Relaxed structures: ZrPCl

In strained ZrPCl, one Cl atom in 9 was replaced by O, S or Se. All runs used one cell of 27 atoms, in which the atoms and the lattice normal to the strained plane relaxed.

O substituting for Cl in ZrPCl (P3m1), under +2.4% of biaxial strain in the (0001) plane, 1 in 9, spin-polarized, relaxed in PBE+D3(BJ):
{"group": "R3m", "cell": {"a": 11.231, "c": 17.447}, "sites": [["Cl", "3a", 0, 0, 0.2006], ["Cl", "3a", 0, 0, 0.5357], ["Cl", "18c", 0.0003, 0.3312, 0.8674], ["O", "3a", 0, 0, 0.8249], ["P", "9b", 0.2192, 0.4383, 0.6983], ["P", "9b", 0.2192, 0.4383, 0.3619], ["P", "9b", 0.2222, 0.4444, 0.0312], ["Zr", "9b", 0.1, 0.2001, 0.7769], ["Zr", "9b", 0.11, 0.22, 0.1042], ["Zr", "9b", 0.11, 0.2201, 0.439]]}

S substituting for Cl in ZrPCl (P3m1), under +2.4% of biaxial strain in the (0001) plane, 1 in 9, relaxed in PBE+D3(BJ):
{"group": "R3m", "cell": {"a": 11.231, "c": 17.346}, "sites": [["Cl", "3a", 0, 0, 0.1996], ["Cl", "3a", 0, 0, 0.5343], ["Cl", "18c", 0.0021, 0.3336, 0.2], ["P", "9b", 0.2214, 0.4429, 0.3629], ["P", "9b", 0.2215, 0.1107, 0.3622], ["P", "9b", 0.2218, 0.4436, 0.6954], ["S", "3a", 0, 0, 0.8613], ["Zr", "9b", 0.1078, 0.2156, 0.7738], ["Zr", "9b", 0.1103, 0.2207, 0.4374], ["Zr", "9b", 0.111, 0.2221, 0.1033]]}

Se substituting for Cl in ZrPCl (P3m1), under +2.4% of biaxial strain in the (0001) plane, 1 in 9, relaxed in PBE+D3(BJ):
{"group": "R3m", "cell": {"a": 11.231, "c": 17.363}, "sites": [["Cl", "3a", 0, 0, 0.1992], ["Cl", "3a", 0, 0, 0.5339], ["Cl", "18c", 0.0002, 0.3364, 0.8663], ["P", "9b", 0.2213, 0.1107, 0.3619], ["P", "9b", 0.2215, 0.1107, 0.0278], ["P", "9b", 0.2219, 0.4438, 0.3633], ["Se", "3a", 0, 0, 0.8708], ["Zr", "9b", 0.1097, 0.2194, 0.7728], ["Zr", "9b", 0.1104, 0.2209, 0.4371], ["Zr", "9b", 0.1105, 0.5552, 0.7698]]}
